Computed properties of VWCr2N2 (P4mm)

VWCr2N2 was derived from NbWCr2N2 (P4mm; itself made from NbCrN by substitution) by replacing Nb by V.

How was it computed?
We optimised the atoms and lattice with plane-wave PBE in VASP, keeping the symmetry. For comparison we relaxed it with the machine-learned potential PET-OMat-S.

Computing times, on virtual CPUs of a shared server
Method | k-points | One run
PBE (VASP) | 13×13×5 | 1.7 min on 1 CPU
r2SCAN (VASP) | 13×13×5 | 9.1 min on 1 CPU
PET-OMat-S | n/a | under 1 s on 1 CPU
One run is the wall time to compute the 6-atom cell from scratch, at fixed geometry with those k-points, plus any analysis of its bands, orbitals and charges, which differs between methods.

The density of states is a broadened average over interpolated bands, and can be 20% or more from the value at the Fermi level itself. The properties listed below are for a state without spin. Of similar compositions that were left so, about one in seven turned out to have a magnetic state that lies lower, so the missing moment may come from the set-up.

What does the calculation predict?
Property | Method and value
Formation energy (eV/atom) | PBE gives −0.460, PET-OMat-S gives −0.470
Volume per atom (Å³) | PBE gives 10.29, PET-OMat-S gives 10.26
Bulk modulus (GPa) | PET-OMat-S gives 296
Density of states at E_F (states/eV per atom) | PBE gives 0.47

It has no band gap in PBE, and the states at the Fermi level are mainly Cr d and V d.

What is known of its stability?
At 0 K, PET-OMat-S finds it unstable, with imaginary vibration in a supercell of 24 atoms (down to 29i cm⁻¹).

Where are the atoms?
The crystal is tetragonal (P4mm). Its primitive cell in JSON:
{"lattice_angstrom": [[2.9278, 0.0, 0.0], [0.0, 2.9278, 0.0], [0.0, 0.0, 7.2035]], "species": ["N", "N", "Cr", "Cr", "V", "W"], "fractional": [[0.0, 0.0, 0.1337], [0.5, 0.5, 0.8705], [0.0, 0.0, 0.4034], [0.5, 0.5, 0.5899], [0.5, 0.5, 0.1763], [0.0, 0.0, 0.8263]]}